Relaxed structures: TiMo2Si2C5

In TiMo2Si2C5, one Si atom in 8 (site 1 of 2) was replaced by Ga or In. All runs used one cell of 40 atoms, in which the atoms and the lattice relaxed.

TiMo2Si2C5 (P3m1), relaxed in r2SCAN:
{"group": "P3m1", "cell": {"a": 3.162, "c": 13.72}, "sites": [["C", "1a", 0, 0, 0.3393], ["C", "1b", "1/3", "2/3", 0.5592], ["C", "1b", "1/3", "2/3", 0.9472], ["C", "1c", "2/3", "1/3", 0.1587], ["C", "1c", "2/3", "1/3", 0.7395], ["Mo", "1b", "1/3", "2/3", 0.4038], ["Mo", "1b", "1/3", "2/3", 0.805], ["Si", "1a", 0, 0, 0.1953], ["Si", "1c", "2/3", "1/3", 0.5986], ["Ti", "1c", "2/3", "1/3", 0.0034]]}

TiMo2Si2C5 (P3m1), relaxed in PBEsol:
{"group": "P3m1", "cell": {"a": 3.141, "c": 13.713}, "sites": [["C", "1a", 0, 0, 0.5578], ["C", "1a", 0, 0, 0.9478], ["C", "1b", "1/3", "2/3", 0.3389], ["C", "1c", "2/3", "1/3", 0.1585], ["C", "1c", "2/3", "1/3", 0.7391], ["Mo", "1a", 0, 0, 0.4043], ["Mo", "1a", 0, 0, 0.8062], ["Si", "1b", "1/3", "2/3", 0.1951], ["Si", "1c", "2/3", "1/3", 0.5982], ["Ti", "1c", "2/3", "1/3", 0.0043]]}

TiMo2Si2C5 (P3m1), relaxed in r2SCAN+D3(BJ)-ATM:
{"group": "P3m1", "cell": {"a": 3.154, "c": 13.689}, "sites": [["C", "1a", 0, 0, 0.0527], ["C", "1a", 0, 0, 0.4408], ["C", "1b", "1/3", "2/3", 0.2606], ["C", "1b", "1/3", "2/3", 0.8412], ["C", "1c", "2/3", "1/3", 0.6609], ["Mo", "1a", 0, 0, 0.195], ["Mo", "1a", 0, 0, 0.5961], ["Si", "1b", "1/3", "2/3", 0.4015], ["Si", "1c", "2/3", "1/3", 0.8047], ["Ti", "1b", "1/3", "2/3", 0.9964]]}

TiMo2Si2C5 (P3m1), relaxed in HSE06:
{"group": "P3m1", "cell": {"a": 3.147, "c": 13.675}, "sites": [["C", "1a", 0, 0, 0.34], ["C", "1b", "1/3", "2/3", 0.5592], ["C", "1b", "1/3", "2/3", 0.947], ["C", "1c", "2/3", "1/3", 0.1583], ["C", "1c", "2/3", "1/3", 0.7404], ["Mo", "1b", "1/3", "2/3", 0.404], ["Mo", "1b", "1/3", "2/3", 0.8053], ["Si", "1a", 0, 0, 0.1945], ["Si", "1c", "2/3", "1/3", 0.5985], ["Ti", "1c", "2/3", "1/3", 0.0028]]}

TiMo2Si2C5 (P3m1), relaxed in HISS:
{"group": "P3m1", "cell": {"a": 3.138, "c": 13.612}, "sites": [["C", "1a", 0, 0, 0.0532], ["C", "1a", 0, 0, 0.4401], ["C", "1b", "1/3", "2/3", 0.6596], ["C", "1c", "2/3", "1/3", 0.2591], ["C", "1c", "2/3", "1/3", 0.8416], ["Mo", "1a", 0, 0, 0.1951], ["Mo", "1a", 0, 0, 0.5962], ["Si", "1b", "1/3", "2/3", 0.8058], ["Si", "1c", "2/3", "1/3", 0.4014], ["Ti", "1c", "2/3", "1/3", 0.9978]]}

Ga substituting for Si (site 1 of 2) in TiMo2Si2C5 (P3m1), 1 in 8, relaxed in r2SCAN:
{"group": "P3m1", "cell": {"a": 6.364, "c": 13.674}, "sites": [["C", "1a", 0, 0, 0.3564], ["C", "1b", "1/3", "2/3", 0.158], ["C", "1b", "1/3", "2/3", 0.7405], ["C", "1c", "2/3", "1/3", 0.5608], ["C", "1c", "2/3", "1/3", 0.944], ["C", "3d", 0.1664, 0.3328, 0.56], ["C", "3d", 0.1668, 0.3337, 0.9476], ["C", "3d", 0.3311, 0.1655, 0.7407], ["C", "3d", 0.3481, 0.174, 0.1548], ["C", "3d", 0.5034, 0.0068, 0.3373], ["Ga", "1a", 0, 0, 0.1914], ["Mo", "1c", "2/3", "1/3", 0.404], ["Mo", "1c", "2/3", "1/3", 0.803], ["Mo", "3d", 0.1669, 0.3337, 0.8053], ["Mo", "3d", 0.1725, 0.3451, 0.4047], ["Si", "1b", "1/3", "2/3", 0.5994], ["Si", "3d", 0.3336, 0.1668, 0.5994], ["Si", "3d", 0.502, 0.004, 0.193], ["Ti", "1b", "1/3", "2/3", 0.004], ["Ti", "3d", 0.335, 0.1675, 0.0035]]}

Ga substituting for Si (site 1 of 2) in TiMo2Si2C5 (P3m1), 1 in 8, relaxed in r2SCAN+D3(BJ)-ATM:
{"group": "P3m1", "cell": {"a": 6.349, "c": 13.644}, "sites": [["C", "1a", 0, 0, 0.3562], ["C", "1b", "1/3", "2/3", 0.1582], ["C", "1b", "1/3", "2/3", 0.7402], ["C", "1c", "2/3", "1/3", 0.5609], ["C", "1c", "2/3", "1/3", 0.944], ["C", "3d", 0.1663, 0.3327, 0.56], ["C", "3d", 0.1668, 0.3336, 0.9478], ["C", "3d", 0.3308, 0.1654, 0.7406], ["C", "3d", 0.348, 0.174, 0.1548], ["C", "3d", 0.5035, 0.0069, 0.3371], ["Ga", "1a", 0, 0, 0.1915], ["Mo", "1c", "2/3", "1/3", 0.4042], ["Mo", "1c", "2/3", "1/3", 0.8029], ["Mo", "3d", 0.167, 0.3339, 0.8054], ["Mo", "3d", 0.1726, 0.3452, 0.4046], ["Si", "1b", "1/3", "2/3", 0.5993], ["Si", "3d", 0.3335, 0.1668, 0.5994], ["Si", "3d", 0.502, 0.0039, 0.1929], ["Ti", "1b", "1/3", "2/3", 0.0042], ["Ti", "3d", 0.335, 0.1675, 0.0037]]}

Ga substituting for Si (site 1 of 2) in TiMo2Si2C5 (P3m1), 1 in 8, relaxed in HSE06:
{"group": "P3m1", "cell": {"a": 6.338, "c": 13.642}, "sites": [["C", "1a", 0, 0, 0.3623], ["C", "1b", "1/3", "2/3", 0.1577], ["C", "1b", "1/3", "2/3", 0.7405], ["C", "1c", "2/3", "1/3", 0.5617], ["C", "1c", "2/3", "1/3", 0.943], ["C", "3d", 0.1661, 0.3323, 0.5596], ["C", "3d", 0.1667, 0.3334, 0.9476], ["C", "3d", 0.329, 0.1645, 0.7419], ["C", "3d", 0.3481, 0.174, 0.1541], ["C", "3d", 0.505, 0.0099, 0.3374], ["Ga", "1a", 0, 0, 0.1884], ["Mo", "1c", "2/3", "1/3", 0.4049], ["Mo", "1c", "2/3", "1/3", 0.8031], ["Mo", "3d", 0.1677, 0.3354, 0.8056], ["Mo", "3d", 0.1744, 0.3489, 0.405], ["Si", "1b", "1/3", "2/3", 0.5992], ["Si", "3d", 0.3333, 0.1666, 0.5999], ["Si", "3d", 0.502, 0.0041, 0.1919], ["Ti", "1b", "1/3", "2/3", 0.0033], ["Ti", "3d", 0.3349, 0.1674, 0.0025]]}

Ga substituting for Si (site 1 of 2) in TiMo2Si2C5 (P3m1), 1 in 8, relaxed in HISS:
{"group": "P3m1", "cell": {"a": 6.318, "c": 13.582}, "sites": [["C", "1a", 0, 0, 0.3636], ["C", "1b", "1/3", "2/3", 0.1576], ["C", "1b", "1/3", "2/3", 0.7408], ["C", "1c", "2/3", "1/3", 0.5624], ["C", "1c", "2/3", "1/3", 0.9427], ["C", "3d", 0.1662, 0.3325, 0.5604], ["C", "3d", 0.1667, 0.3335, 0.9475], ["C", "3d", 0.3286, 0.1643, 0.7423], ["C", "3d", 0.3479, 0.1739, 0.1541], ["C", "3d", 0.5048, 0.0097, 0.3376], ["Ga", "1a", 0, 0, 0.1866], ["Mo", "1c", "2/3", "1/3", 0.4048], ["Mo", "1c", "2/3", "1/3", 0.803], ["Mo", "3d", 0.1679, 0.3359, 0.8052], ["Mo", "3d", 0.1742, 0.3484, 0.4048], ["Si", "1b", "1/3", "2/3", 0.5992], ["Si", "3d", 0.3332, 0.1666, 0.6001], ["Si", "3d", 0.5021, 0.0042, 0.1916], ["Ti", "1b", "1/3", "2/3", 0.0029], ["Ti", "3d", 0.3349, 0.1674, 0.0018]]}

In substituting for Si (site 1 of 2) in TiMo2Si2C5 (P3m1), 1 in 8, relaxed in r2SCAN:
{"group": "P3m1", "cell": {"a": 6.41, "c": 13.668}, "sites": [["C", "1a", 0, 0, 0.3744], ["C", "1b", "1/3", "2/3", 0.1567], ["C", "1b", "1/3", "2/3", 0.7412], ["C", "1c", "2/3", "1/3", 0.561], ["C", "1c", "2/3", "1/3", 0.9409], ["C", "3d", 0.1664, 0.3328, 0.5613], ["C", "3d", 0.1669, 0.3338, 0.947], ["C", "3d", 0.3299, 0.1649, 0.7411], ["C", "3d", 0.361, 0.1805, 0.1502], ["C", "3d", 0.5053, 0.0106, 0.3361], ["In", "1a", 0, 0, 0.2052], ["Mo", "1c", "2/3", "1/3", 0.4014], ["Mo", "1c", "2/3", "1/3", 0.8001], ["Mo", "3d", 0.1669, 0.3338, 0.8046], ["Mo", "3d", 0.1796, 0.3592, 0.4069], ["Si", "1b", "1/3", "2/3", 0.6001], ["Si", "3d", 0.3345, 0.1672, 0.5999], ["Si", "3d", 0.503, 0.006, 0.191], ["Ti", "1b", "1/3", "2/3", 0.0021], ["Ti", "3d", 0.3363, 0.1681, 0.0008]]}

In substituting for Si (site 1 of 2) in TiMo2Si2C5 (P3m1), 1 in 8, relaxed in PBEsol:
{"group": "P3m1", "cell": {"a": 6.368, "c": 13.651}, "sites": [["C", "1a", 0, 0, 0.3745], ["C", "1b", "1/3", "2/3", 0.1567], ["C", "1b", "1/3", "2/3", 0.7407], ["C", "1c", "2/3", "1/3", 0.56], ["C", "1c", "2/3", "1/3", 0.9414], ["C", "3d", 0.1663, 0.3327, 0.5601], ["C", "3d", 0.1669, 0.3338, 0.9473], ["C", "3d", 0.3297, 0.1649, 0.7408], ["C", "3d", 0.36, 0.18, 0.1501], ["C", "3d", 0.5053, 0.0106, 0.3357], ["In", "1a", 0, 0, 0.2063], ["Mo", "1c", "2/3", "1/3", 0.4027], ["Mo", "1c", "2/3", "1/3", 0.8011], ["Mo", "3d", 0.167, 0.334, 0.8054], ["Mo", "3d", 0.1792, 0.3583, 0.407], ["Si", "1b", "1/3", "2/3", 0.5996], ["Si", "3d", 0.3345, 0.1673, 0.5993], ["Si", "3d", 0.5023, 0.0046, 0.1909], ["Ti", "1b", "1/3", "2/3", 0.0027], ["Ti", "3d", 0.3362, 0.1681, 0.0014]]}

In substituting for Si (site 1 of 2) in TiMo2Si2C5 (P3m1), 1 in 8, relaxed in r2SCAN+D3(BJ)-ATM:
{"group": "P3m1", "cell": {"a": 6.393, "c": 13.641}, "sites": [["C", "1a", 0, 0, 0.3743], ["C", "1b", "1/3", "2/3", 0.1569], ["C", "1b", "1/3", "2/3", 0.7409], ["C", "1c", "2/3", "1/3", 0.5611], ["C", "1c", "2/3", "1/3", 0.9408], ["C", "3d", 0.1664, 0.3328, 0.5613], ["C", "3d", 0.1669, 0.3338, 0.9471], ["C", "3d", 0.3296, 0.1648, 0.7409], ["C", "3d", 0.3608, 0.1804, 0.1503], ["C", "3d", 0.5053, 0.0107, 0.3358], ["In", "1a", 0, 0, 0.2055], ["Mo", "1c", "2/3", "1/3", 0.4016], ["Mo", "1c", "2/3", "1/3", 0.8], ["Mo", "3d", 0.1669, 0.3339, 0.8046], ["Mo", "3d", 0.1797, 0.3593, 0.407], ["Si", "1b", "1/3", "2/3", 0.6], ["Si", "3d", 0.3344, 0.1672, 0.5999], ["Si", "3d", 0.5029, 0.0058, 0.191], ["Ti", "1b", "1/3", "2/3", 0.0024], ["Ti", "3d", 0.3363, 0.1682, 0.001]]}

In substituting for Si (site 1 of 2) in TiMo2Si2C5 (P3m1), 1 in 8, relaxed in HSE06:
{"group": "P3m1", "cell": {"a": 6.38, "c": 13.626}, "sites": [["C", "1a", 0, 0, 0.3763], ["C", "1b", "1/3", "2/3", 0.1563], ["C", "1b", "1/3", "2/3", 0.7413], ["C", "1c", "2/3", "1/3", 0.5614], ["C", "1c", "2/3", "1/3", 0.9403], ["C", "3d", 0.1663, 0.3327, 0.561], ["C", "3d", 0.1666, 0.3333, 0.947], ["C", "3d", 0.3283, 0.1641, 0.7422], ["C", "3d", 0.36, 0.18, 0.1497], ["C", "3d", 0.5055, 0.011, 0.3363], ["In", "1a", 0, 0, 0.2054], ["Mo", "1c", "2/3", "1/3", 0.4013], ["Mo", "1c", "2/3", "1/3", 0.8007], ["Mo", "3d", 0.1676, 0.3353, 0.8049], ["Mo", "3d", 0.1802, 0.3604, 0.4071], ["Si", "1b", "1/3", "2/3", 0.5995], ["Si", "3d", 0.3345, 0.1672, 0.5999], ["Si", "3d", 0.5029, 0.0058, 0.19], ["Ti", "1b", "1/3", "2/3", 0.0016], ["Ti", "3d", 0.336, 0.168, 0.0005]]}

In substituting for Si (site 1 of 2) in TiMo2Si2C5 (P3m1), 1 in 8, relaxed in HISS:
{"group": "P3m1", "cell": {"a": 6.361, "c": 13.565}, "sites": [["C", "1a", 0, 0, 0.3759], ["C", "1b", "1/3", "2/3", 0.1562], ["C", "1b", "1/3", "2/3", 0.7416], ["C", "1c", "2/3", "1/3", 0.562], ["C", "1c", "2/3", "1/3", 0.9401], ["C", "3d", 0.1664, 0.3328, 0.5616], ["C", "3d", 0.1666, 0.3332, 0.947], ["C", "3d", 0.3279, 0.1639, 0.7427], ["C", "3d", 0.3599, 0.18, 0.1498], ["C", "3d", 0.5049, 0.0098, 0.3363], ["In", "1a", 0, 0, 0.2045], ["Mo", "1c", "2/3", "1/3", 0.4008], ["Mo", "1c", "2/3", "1/3", 0.8008], ["Mo", "3d", 0.1679, 0.3358, 0.8045], ["Mo", "3d", 0.1798, 0.3596, 0.407], ["Si", "1b", "1/3", "2/3", 0.5993], ["Si", "3d", 0.3344, 0.1672, 0.6001], ["Si", "3d", 0.5031, 0.0062, 0.1898], ["Ti", "1b", "1/3", "2/3", 0.0014], ["Ti", "3d", 0.336, 0.168, 0.0003]]}
